Relaxed structures: BSb

Films of BSb with (110) faces were cut to different thicknesses. Each has the bulk's composition, and bare surfaces. The in-plane lattice was held at the bulk's, and all atoms relaxed.

The (110) surface of BSb (F-43m), 3.7 Å film, relaxed in PBE (VASP):
4
Lattice="5.2803 0 0 0 3.7337 0 0 0 14.8647" pbc="T T F"
Sb 2.437 1.867 6.324
B 1.523 0 7.172
B 4.164 1.867 7.693
Sb 5.077 0 8.541

The (110) surface of BSb (F-43m), 5.6 Å film, relaxed in PBE (VASP):
6
Lattice="5.2803 0 0 0 3.7337 0 0 0 16.7294" pbc="T T F"
Sb 2.634 1.867 6.278
B 1.516 0 6.903
Sb 5.098 0 8.365
B 3.762 1.867 8.365
B 1.516 0 9.826
Sb 2.634 1.867 10.451

The (110) surface of BSb (F-43m), 7.5 Å film, relaxed in PBE (VASP):
8
Lattice="5.2803 0 0 0 3.7337 0 0 0 18.594" pbc="T T F"
Sb 2.654 1.867 6.288
B 1.539 0 6.916
B 3.855 1.867 8.331
Sb 5.153 0 8.382
Sb 2.512 1.867 10.212
B 1.215 0 10.263
B 4.179 1.867 11.678
Sb 0.014 0 12.306

The (110) surface of BSb (F-43m), 9.3 Å film, relaxed in PBE (VASP):
10
Lattice="5.2803 0 0 0 3.7337 0 0 0 20.4587" pbc="T T F"
Sb 2.686 1.867 6.291
B 1.569 0 6.911
Sb 5.167 0 8.356
B 3.865 1.867 8.352
B 1.236 0 10.229
Sb 2.55 1.867 10.229
Sb 5.167 0 12.102
B 3.865 1.867 12.107
B 1.569 0 13.548
Sb 2.686 1.867 14.168
